Crystal record: NaAl2P (P6222)

This crystal was derived from LaPt2B (P6222) by replacing Pt by Al, then replacing B by P, then replacing La by Na.

PBE: plane-wave DFT (Quantum ESPRESSO), gave the structure
PET-OMat-S: machine-learned potential, relaxed for itself

Computing times, on virtual CPUs of a shared server
Method | k-points | One run
PBE (Quantum ESPRESSO) | 7×7×4 | 73 s on 4 CPUs
PET-OMat-S | n/a | under 1 s on 1 CPU
One run is the wall time to compute the 12-atom cell from scratch, at fixed geometry with those k-points, plus any analysis of its bands, orbitals and charges, which differs between methods.

A machine-learned potential finds that this structure, once disturbed, distorts and gains at least 76 meV per atom. The density of states is a broadened average over interpolated bands, and can be 20% or more from the value at the Fermi level itself. The formation energy's elemental references include orthorhombic P.

Hexagonal, P6222 (No. 180), with a = 5.975 Å, c = 8.269 Å
P 3d (0, 1/2, 0.167)
Na 3c (1/2, 0, 0)
Al 6i (0.1232, 0.2463, 0)

Formation energy (eV/atom): PBE gives −0.082, PET-OMat-S gives −0.069
Volume per atom (Å³): PBE gives 21.30, PET-OMat-S gives 21.26
Density of states within 0.4 eV of E_F (states/eV per atom): PBE gives 0.30

It has no band gap in PBE.

At 0 K, PET-OMat-S finds it unstable, with imaginary vibration at the zone centre (down to 102i cm⁻¹).